Relaxed structures: Ti6InAlC2

In Ti6InAlC2, one Al atom in 4 was replaced by Si or Zn. All runs used one cell of 40 atoms, in which the atoms and the lattice relaxed.

Si substituting for Al in Ti6InAlC2 (P4/mmm), 1 in 4, relaxed in PBEsol:
{"group": "I4/mmm", "cell": {"a": 8.323, "c": 16.625}, "sites": [["Al", "2a", 0, 0, 0], ["Al", "4c", 0, 0.5, 0], ["C", "16m", 0.2493, 0.2493, 0.1257], ["In", "4d", 0, 0.5, 0.25], ["In", "4e", 0, 0, 0.2475], ["Si", "2b", 0, 0, 0.5], ["Ti", "8f", 0.25, 0.25, 0.25], ["Ti", "8h", 0.244, 0.244, 0.5], ["Ti", "16n", 0, 0.2447, 0.3808], ["Ti", "16n", 0, 0.2534, 0.1183]]}

Zn substituting for Al in Ti6InAlC2 (P4/mmm), 1 in 4, relaxed in PBEsol:
{"group": "I4/mmm", "cell": {"a": 8.334, "c": 16.655}, "sites": [["Al", "2a", 0, 0, 0], ["Al", "4c", 0, 0.5, 0], ["C", "16m", 0.2496, 0.2496, 0.3748], ["In", "4d", 0, 0.5, 0.25], ["In", "4e", 0, 0, 0.2506], ["Ti", "8f", 0.25, 0.25, 0.25], ["Ti", "8h", 0.2494, 0.2494, 0.5], ["Ti", "16n", 0, 0.2492, 0.1204], ["Ti", "16n", 0, 0.2496, 0.3801], ["Zn", "2b", 0, 0, 0.5]]}
